Relaxed structures: Zn2SSe

One point defect at a time was put into Zn2SSe: S vacancy; Zn vacancy; S-on-Se antisite. The perfect cell has 32 atoms. Its lattice was held, and the atoms relaxed.

A neutral S vacancy in Zn2SSe (P-4m2), 32-atom cell, relaxed in PBE (VASP):
{"group": "C2", "cell": {"a": 15.811, "b": 11.184, "c": 11.176, "beta": 134.98}, "sites": [["S", "2a", 0, 0.5011, 0], ["S", "2a", 0, 0.9978, 0], ["S", "2b", 0, 0.5017, 0.5], ["S", "4c", 0.2452, 0.2463, 0.2419], ["S", "4c", 0.2471, 0.2536, 0.7484], ["Se", "4c", 0.003, 0.2523, 0.7499], ["Se", "4c", 0.0032, 0.749, 0.7541], ["Se", "4c", 0.2358, 0.0097, 0.9717], ["Se", "4c", 0.25, 0.5068, 0.4988], ["Zn", "4c", 0.0837, 0.1168, 0.6617], ["Zn", "4c", 0.1159, 0.1267, 0.2353], ["Zn", "4c", 0.1253, 0.63, 0.2365], ["Zn", "4c", 0.1257, 0.3771, 0.5057], ["Zn", "4c", 0.1267, 0.3808, 0.0025], ["Zn", "4c", 0.1299, 0.6189, 0.7531], ["Zn", "4c", 0.1318, 0.8795, 0.0107], ["Zn", "4c", 0.1523, 0.8489, 0.5107]]}

A neutral S-on-Se antisite in Zn2SSe (P-4m2), 32-atom cell, relaxed in PBE (VASP):
{"group": "I-42m", "cell": {"a": 11.184, "c": 11.176}, "sites": [["S", "2b", 0, 0, 0.5], ["S", "16j", 0.0001, 0.2486, 0.2515], ["Se", "2a", 0, 0, 0], ["Se", "4c", 0, 0.5, 0], ["Se", "8i", 0.2489, 0.2489, 0.4998], ["Zn", "8i", 0.1206, 0.1206, 0.3734], ["Zn", "8i", 0.1255, 0.1255, 0.8683], ["Zn", "16j", 0.1249, 0.3742, 0.1322]]}
